Crystal record: PdCuZn2 (Pmmn)

The starting structure is a calculated one from the Alexandria database (agm002147120).

Our DFT code relaxed the cell in r2SCAN, with our DFT code's soft PAW datasets, plane waves to 500 eV, Gaussian smearing of 0.1 eV. A copy was also relaxed with the hybrid HSE06 (our DFT code).

Computing times, on virtual CPUs of a shared AMD EPYC server
Method | k-points | One run
r2SCAN (our DFT code) | 9×7×8 | 74 s on 1 CPU
r2SCAN+SOC (our DFT code) | 9×7×8 | 1.7 min on 2 CPUs
HSE06 (our DFT code) | 7×6×7 | 65 s on 6 CPUs
One run is the wall time to compute the 8-atom cell from scratch, at fixed geometry with those k-points, plus any analysis of its bands, orbitals and charges, which differs between methods.

The resistivity is only the part that phonons cause in a perfect, ordered crystal, by the Boltzmann equation with harmonic phonons and no thermal expansion. In tests, half of 74 compounds measured 1.1 to 2 times r2SCAN's value, or 1.2 to 2.1 times PBEsol's, in part from their defects. A quarter measured more, carbides often several times as much, and a few about a third less than was computed. The mean over directions is the inverse of the mean conductivity, and is near a polycrystal's value. HSE06 tends to make a metal's bands too wide and its moments too large, so a GGA is often nearer to measurement.

The crystal is orthorhombic (Pmmn). Its primitive cell in JSON:
{"lattice_angstrom": [[4.339, 0.0, 0.0], [0.0, 5.4317, 0.0], [0.0, 0.0, 4.5067]], "species": ["Cu", "Cu", "Zn", "Zn", "Zn", "Zn", "Pd", "Pd"], "fractional": [[0.5, 0.0, 0.1901], [0.0, 0.5, 0.8099], [0.5, 0.7496, 0.6896], [0.0, 0.7504, 0.3104], [0.5, 0.2504, 0.6896], [0.0, 0.2496, 0.3104], [0.5, 0.5, 0.1859], [0.0, 0.0, 0.8141]]}

Property | r2SCAN | HSE06
Formation energy (eV/atom) | −0.331 | −0.409
Volume per atom (Å³) | 13.28 | 13.70
Resistivity from phonons at 300 K (mean over directions), in μΩ cm | 5.94 | n/a
Bulk modulus (GPa) | n/a | 126

It has no band gap in r2SCAN. It has none in HSE06 either. VdW-DF2 in the program VASP disagrees on the volume per atom, giving 15.35 Å³.

At 0 K, r2SCAN finds no imaginary vibration in a supercell of 144 atoms.